Relaxed structures: ZnIn2SiO6

In ZnIn2SiO6, every In atom was replaced by Al, Sc or Ga. Each began in the structure of ZnIn2SiO6, and the atoms and the lattice relaxed within its symmetry.

ZnAl2SiO6 (I4/m), unstable to distortion according to a learned potential, relaxed in LDA:
{"group": "I4/m", "cell": {"a": 5.486, "c": 6.466}, "sites": [["Al", "4d", 0, 0.5, 0.25], ["O", "4e", 0, 0, 0.2557], ["O", "8h", 0.1021, 0.6815, 0.5], ["Si", "2b", 0, 0, 0.5], ["Zn", "2a", 0, 0, 0]]}

ZnGa2SiO6 (I4/m), unstable to distortion according to a learned potential, relaxed in LDA:
{"group": "I4/m", "cell": {"a": 5.503, "c": 6.538}, "sites": [["Ga", "4d", 0, 0.5, 0.25], ["O", "4e", 0, 0, 0.2569], ["O", "8h", 0.1118, 0.6841, 0.5], ["Si", "2b", 0, 0, 0.5], ["Zn", "2a", 0, 0, 0]]}

ZnGa2SiO6 (I4/m), held on the lattice of ZnIn2SiO6, relaxed in LDA:
{"group": "I4/m", "cell": {"a": 5.323, "c": 7.066}, "sites": [["Ga", "4d", 0, 0.5, 0.25], ["O", "4e", 0, 0, 0.2606], ["O", "8h", 0.1289, 0.6826, 0.5], ["Si", "2b", 0, 0, 0.5], ["Zn", "2a", 0, 0, 0]]}
